Relaxed structures: PtAgPb

In PtAgPb, a fraction x of the Pb atoms was replaced by Mg. Every composition used one cell of 12 atoms with 4 of these sites, and the atoms and the lattice relaxed.

PtAgPb (Imma), relaxed in LDA (VASP):
{"group": "Imma", "cell": {"a": 5.537, "b": 5.702, "c": 7.31}, "sites": [["Ag", "4a", 0, 0, 0], ["Pb", "4e", 0, 0.25, 0.6093], ["Pt", "4c", 0.25, 0.25, 0.25]]}

Pt2Ag2MgPb (Imm2), relaxed in LDA (VASP):
{"group": "Imm2", "cell": {"a": 5.332, "b": 5.491, "c": 7.429}, "sites": [["Ag", "4c", 0.249, 0, 0.2514], ["Mg", "2b", 0, 0.5, 0.1353], ["Pb", "2a", 0, 0, 0.8611], ["Pt", "4d", 0, 0.25, 0.5003]]}

PtAgMg (Imma), relaxed in LDA (VASP):
{"group": "Imma", "cell": {"a": 5.151, "b": 5.467, "c": 7.372}, "sites": [["Ag", "4c", 0.25, 0.25, 0.25], ["Mg", "4e", 0, 0.25, 0.866], ["Pt", "4b", 0, 0, 0.5]]}
